Relaxed structures: Au2P3

The amount of As in Au2P3 was varied, by putting it in place of one P atom (3-fold site) in cells of 30, 20 and 10 atoms. In each cell the atoms and the lattice relaxed.

As substituting for P (3-fold site) in Au2P3 (C2/m), 5.56% As, relaxed in r2SCAN (VASP):
30
Lattice="-1.5068 -7.235 -4.5257 -1.5068 7.235 -4.5257 7.3356 0 -4.5544" pbc="T T T"
P 1.782 0 -11.493
Au 5.084 -3.658 -11.313
Au 5.084 3.658 -11.313
P 5.06 -1.836 -9.84
P 5.06 1.836 -9.84
Au 2.879 -1.636 -9.043
Au 2.879 1.636 -9.043
P 3.635 -5.47 -8.264
P 0.686 -1.767 -8.26
P 0.686 1.767 -8.26
P 3.635 5.47 -8.264
P 0.361 0 -6.982
P 6.226 0 -6.981
Au 0.691 -3.614 -6.803
Au 3.638 -3.622 -6.804
Au 0.691 3.614 -6.803
Au 3.638 3.622 -6.804
As -1.997 0 -6.72
P 3.991 0 -6.656
P 0.694 -5.467 -5.352
P 3.639 -1.764 -5.355
P 3.639 1.764 -5.355
P 0.694 5.467 -5.352
Au -1.505 -5.629 -4.538
Au 1.446 -1.584 -4.54
Au 1.446 1.584 -4.54
Au -1.505 5.629 -4.538
P -0.746 -1.763 -3.718
P -0.746 1.763 -3.718
P 2.557 0 -2.12

As substituting for P (3-fold site) in Au2P3 (C2/m), 5.56% As, relaxed in PBEsol (VASP):
30
Lattice="-1.4269 -7.2448 -4.4088 -1.4269 7.2448 -4.4088 7.3227 0 -4.5619" pbc="T T T"
P 1.961 0 -11.195
Au 5.19 -3.659 -11.145
Au 5.19 3.659 -11.145
P 5.128 -1.824 -9.724
P 5.128 1.824 -9.724
Au 2.976 -1.61 -8.886
Au 2.976 1.61 -8.886
P 3.732 -5.489 -8.121
P 0.809 -1.753 -8.066
P 0.809 1.753 -8.066
P 3.732 5.489 -8.121
P 6.274 0 -6.839
Au 0.781 -3.619 -6.667
Au 3.696 -3.629 -6.712
P 0.483 0 -6.746
P 4.012 0 -6.659
Au 0.781 3.619 -6.667
Au 3.696 3.629 -6.712
As -1.899 0 -6.628
P 0.75 -5.49 -5.275
P 3.658 -1.754 -5.319
P 3.658 1.754 -5.319
P 0.75 5.49 -5.275
Au 1.494 -1.561 -4.461
Au 1.494 1.561 -4.461
Au -1.429 -5.654 -4.44
Au -1.429 5.654 -4.44
P -0.669 -1.751 -3.602
P -0.669 1.751 -3.602
P 2.548 0 -2.195

As substituting for P (3-fold site) in Au2P3 (C2/m), 8.33% As, relaxed in r2SCAN (VASP):
20
Lattice="5.8991 0 -0.0304 2.9495 7.2445 -0.0152 2.9987 0 9.058" pbc="T T T"
P 3.733 1.768 0.773
P 6.683 5.477 0.758
P 3.403 0 2.06
As 1.026 0 2.325
Au 3.695 3.58 2.268
Au 6.644 3.664 2.253
P 6.611 1.838 3.734
P 3.662 5.406 3.75
Au 7.38 5.625 4.539
Au 4.431 1.62 4.554
P 8.131 1.767 5.32
P 5.182 5.478 5.335
P 7.778 0 6.604
Au 5.214 3.629 6.789
Au 8.164 3.616 6.774
P 5.549 0 6.927
P 5.22 1.769 8.225
P 8.17 5.476 8.21
Au 8.922 1.63 9
Au 5.973 5.615 9.016

As substituting for P (3-fold site) in Au2P3 (C2/m), 8.33% As, relaxed in PBEsol (VASP):
20
Lattice="5.8429 0 -0.1118 2.9215 7.256 -0.0559 2.8441 0 8.8173" pbc="T T T"
P 3.702 1.757 0.727
P 6.623 5.499 0.672
P 3.376 0 2.054
Au 6.548 3.671 2.114
As 0.971 0 2.18
Au 3.627 3.585 2.17
P 6.479 1.829 3.539
P 3.557 5.427 3.595
Au 7.249 5.662 4.345
Au 4.328 1.594 4.401
P 7.995 1.756 5.115
P 5.074 5.5 5.171
P 7.63 0 6.433
Au 7.995 3.622 6.512
P 5.375 0 6.61
Au 5.074 3.634 6.568
P 5.038 1.756 7.946
P 7.96 5.5 7.89
Au 8.704 1.616 8.664
Au 5.782 5.64 8.72

As substituting for P (3-fold site) in Au2P3 (C2/m), 16.7% As, relaxed in r2SCAN (VASP):
10
Lattice="-1.4738 0 4.5773 5.9107 0 -0.0592 2.9554 7.2755 -0.0296" pbc="T T T"
Au 5.918 1.667 -0.044
Au 2.962 5.608 -0.015
P 6.676 5.499 0.744
P 3.721 1.776 0.774
P 3.385 0 2.047
As 1.01 0 2.329
Au 3.708 3.59 2.273
Au 0.752 3.686 2.302
P 3.674 5.426 3.742
P 0.719 1.85 3.772

As substituting for P (3-fold site) in Au2P3 (C2/m), 16.7% As, relaxed in PBEsol (VASP):
10
Lattice="-1.5206 0 4.5067 5.851 0 -0.1378 2.9255 7.2788 -0.0689" pbc="T T T"
Au 5.852 1.657 -0.13
Au 2.926 5.622 -0.062
P 3.687 1.765 0.733
P 6.612 5.514 0.664
P 3.355 0 2.046
As 0.951 0 2.188
Au 3.641 3.593 2.181
Au 0.715 3.686 2.249
P 3.568 5.442 3.597
P 0.642 1.837 3.666
